Relaxed structures: GaSb

The crystal structure of GaSb was changed from wurtzite to Cmcm, zinc blende or I-4m2. The composition was held, and the atoms and the lattice relaxed within each structure's symmetry.

GaSb (P63mc), relaxed in rev-vdW-DF2 (CP2K):
{"group": "P6_3mc", "cell": {"a": 4.386, "c": 7.235}, "sites": [["Ga", "2b", "1/3", "2/3", 0.0006], ["Sb", "2b", "1/3", "2/3", 0.3745]]}

GaSb (Cmcm), relaxed in PBEsol (VASP):
{"group": "Cmcm", "cell": {"a": 5.619, "b": 6.225, "c": 5.209}, "sites": [["Ga", "4c", 0, 0.374, 0.75], ["Sb", "4c", 0, 0.1708, 0.25]]}

GaSb (Cmcm), relaxed in r2SCAN (VASP) (doubtful: it relaxed to a cell whose proportions differ from the given one's by over 8%):
{"group": "Cmcm", "cell": {"a": 5.434, "b": 6.825, "c": 5.412}, "sites": [["Ga", "4c", 0, 0.3726, 0.75], ["Sb", "4c", 0, 0.2269, 0.25]]}

GaSb (Cmcm), relaxed in rev-vdW-DF2 (CP2K):
{"group": "Cmcm", "cell": {"a": 5.739, "b": 6.413, "c": 5.374}, "sites": [["Ga", "4c", 0, 0.3688, 0.75], ["Sb", "4c", 0, 0.1808, 0.25]]}

GaSb (I-4m2), relaxed in PBEsol (VASP):
{"group": "I-4m2", "cell": {"a": 5.44, "c": 3.085}, "sites": [["Ga", "2d", 0, 0.5, 0.75], ["Sb", "2a", 0, 0, 0]]}

GaSb (I-4m2), relaxed in rev-vdW-DF2 (CP2K):
{"group": "I-4m2", "cell": {"a": 5.572, "c": 3.191}, "sites": [["Ga", "2d", 0, 0.5, 0.75], ["Sb", "2a", 0, 0, 0]]}
